LaGd3Y4Bi4 (C2/m)

This crystal was built from LaYBi (I4/mmm) by replacing 75% of the La by Gd in an ordered pattern.

We optimised the atoms and lattice with plane-wave PBEsol, keeping the symmetry. For comparison we relaxed it with the hybrid HSE06 and the machine-learned potential SevenNet-0.

Computing times, on virtual CPUs of a shared AMD EPYC server
Method | k-points | One run
PBEsol | 5×5×5 | 2 min on 2 CPUs
r2SCAN | 5×5×5 | 3.7 min on 2 CPUs
HSE06 | 5×5×5 | 3.3 min on 16 CPUs
SevenNet-0 | n/a | under 1 s on 1 CPU
One run is the wall time to compute the 12-atom cell from scratch, at fixed geometry with those k-points, plus any analysis of its bands, orbitals and charges, which differs between methods.

PBEsol: Without U the 4f levels lie too near the Fermi level. HSE06: An open 4f shell can settle in one of several states, which need not be the lowest. HSE06 tends to make a metal's bands too wide and its moments too large, so a GGA is often nearer to measurement. Bulk LaGd3Y4Bi4 was computed with parallel spins. At its relaxed geometry under PBEsol, the lower of two antiparallel starts ends within 15 meV per magnetic atom, so the true order is left open.

data_LaGd3Y4Bi4
_symmetry_space_group_name_H-M 'C2/m'
_symmetry_Int_Tables_number 12
_cell_length_a 6.287
_cell_length_b 17.417
_cell_length_c 6.287
_cell_angle_alpha 90
_cell_angle_beta 90.71
_cell_angle_gamma 90
loop_
_atom_site_label
_atom_site_fract_x
_atom_site_fract_y
_atom_site_fract_z
Y1 0.2467 0.1784 0.2476
Gd1 0 0.5 0
Gd2 0 0 0.5
Gd3 0 0.5 0.5
La1 0 0 0
Bi1 0.2459 0.3585 0.2538

Property | PBEsol | HSE06 | SevenNet-0
Formation energy (eV/atom) | −0.718 | −0.788 | −0.661
Spin moment per atom (μB) | 1.89 | 2.21 | n/a
Volume per atom (Å³) | 28.68 | 30.24 | 30.58
Bulk modulus (GPa) | 60 | n/a | 57

It has no band gap in PBEsol, and the states at the Fermi level are mainly Y d and Gd d. It has none in HSE06 either.

At 0 K, PBEsol finds a vibration that is very soft or unstable. Its PBEsol energy of mixing from LaYBi and GdYBi in the I4/mmm structure is +8 meV/atom.